Computed properties of WReO6 (Cmmm)

WReO6 was modelled from WMoO6 (Cmmm; itself made from WO3 by substitution) by replacing Mo by Re.

r2SCAN: meta-GGA DFT (VASP), gave the structure
PET-OMAD-S: machine-learned potential, relaxed for itself

Computing times, on virtual CPUs of a shared server
Method | k-points | One run
r2SCAN (VASP) | 5×5×4 | not given
r2SCAN (GPAW) | 5×5×4 | 62 min on 8 CPUs
revTPSS (VASP) | 5×5×4 | not given
PET-OMAD-S | n/a | under 1 s on 1 CPU
One run is the wall time to compute the 24-atom cell from scratch, at fixed geometry with those k-points, plus any analysis of its bands, orbitals and charges, which differs between methods.

The density of states is a broadened average over interpolated bands, and can be 20% or more from the value at the Fermi level itself.

data_WReO6
_symmetry_space_group_name_H-M 'Cmmm'
_symmetry_Int_Tables_number 65
_cell_length_a 7.367
_cell_length_b 12.77
_cell_length_c 7.578
_cell_angle_alpha 90
_cell_angle_beta 90
_cell_angle_gamma 90
loop_
_atom_site_label
_atom_site_fract_x
_atom_site_fract_y
_atom_site_fract_z
O1 0.3232 0.1058 0
O2 0 0.2136 0
O3 0 0.5 0.2492
O4 0.25 0.25 0.2512
O5 0.3197 0.108 0.5
O6 0 0.2162 0.5
Re1 0 0.5 0
Re2 0.25 0.25 0.5
W1 0.25 0.25 0
W2 0 0.5 0.5

Method | Formation energy (eV/atom) | Volume per atom (Å³) | Bulk modulus (GPa) | Density of states within 0.4 eV of E_F (states/eV per atom)
r2SCAN | −1.939 | 14.85 | n/a | 0.21
PET-OMAD-S | n/a | 14.77 | 183 | n/a

It has no band gap in r2SCAN, and the states at the Fermi level are mainly Re d and O p.

At 0 K, PET-OMAD-S finds no imaginary vibration at the zone centre.